Relaxed structures: Pt2GeSi

Films of Pt2GeSi with (100) faces were cut to different thicknesses. Each has the bulk's composition, and bare surfaces. Indices refer to the conventional cell of the ordered crystal (Pmma). On the tetragonal axes of the simpler crystal in which Si and Ge aren't told apart, (100) is of the type {110}. The in-plane lattice was held at the bulk's, and all atoms relaxed.

The (100) surface of Pt2GeSi (Pmma), 4.9 Å film, relaxed in r2SCAN (VASP):
8
Lattice="4.955 0 0 0 4.9966 0 0 0 15.4512" pbc="T T F"
Pt 0 0.975 6.421
Ge 0 3.43 6.508
Pt 2.477 4.062 6.465
Si 2.477 1.592 6.649
Si 2.477 3.405 8.802
Ge 0 1.567 8.943
Pt 2.477 0.934 8.986
Pt 0 4.022 9.03

The (100) surface of Pt2GeSi (Pmma), 7.4 Å film, relaxed in r2SCAN (VASP):
12
Lattice="4.955 0 0 0 4.9966 0 0 0 17.9024" pbc="T T F"
Ge 0 3.384 6.347
Pt 0 0.937 6.415
Si 2.477 1.625 6.562
Pt 2.477 4.074 6.589
Pt 2.477 0.905 8.951
Ge 0 1.591 8.951
Si 2.477 3.352 8.951
Pt 0 4.038 8.951
Si 2.477 1.625 11.341
Pt 2.477 4.074 11.313
Pt 0 0.937 11.487
Ge 0 3.384 11.555

The (100) surface of Pt2GeSi (Pmma), 9.8 Å film, relaxed in r2SCAN (VASP):
16
Lattice="4.955 0 0 0 4.9966 0 0 0 20.3535" pbc="T T F"
Pt 0 0.986 6.367
Ge 0 3.445 6.352
Pt 2.477 4.096 6.52
Si 2.477 1.619 6.599
Ge 0 1.631 8.803
Si 2.477 3.381 8.821
Pt 0 4.072 8.991
Pt 2.477 0.949 9.056
Pt 2.477 4.047 11.298
Pt 0 0.925 11.363
Si 2.477 1.616 11.533
Ge 0 3.366 11.55
Pt 2.477 0.901 13.834
Si 2.477 3.377 13.754
Ge 0 1.551 14.002
Pt 0 4.011 13.987
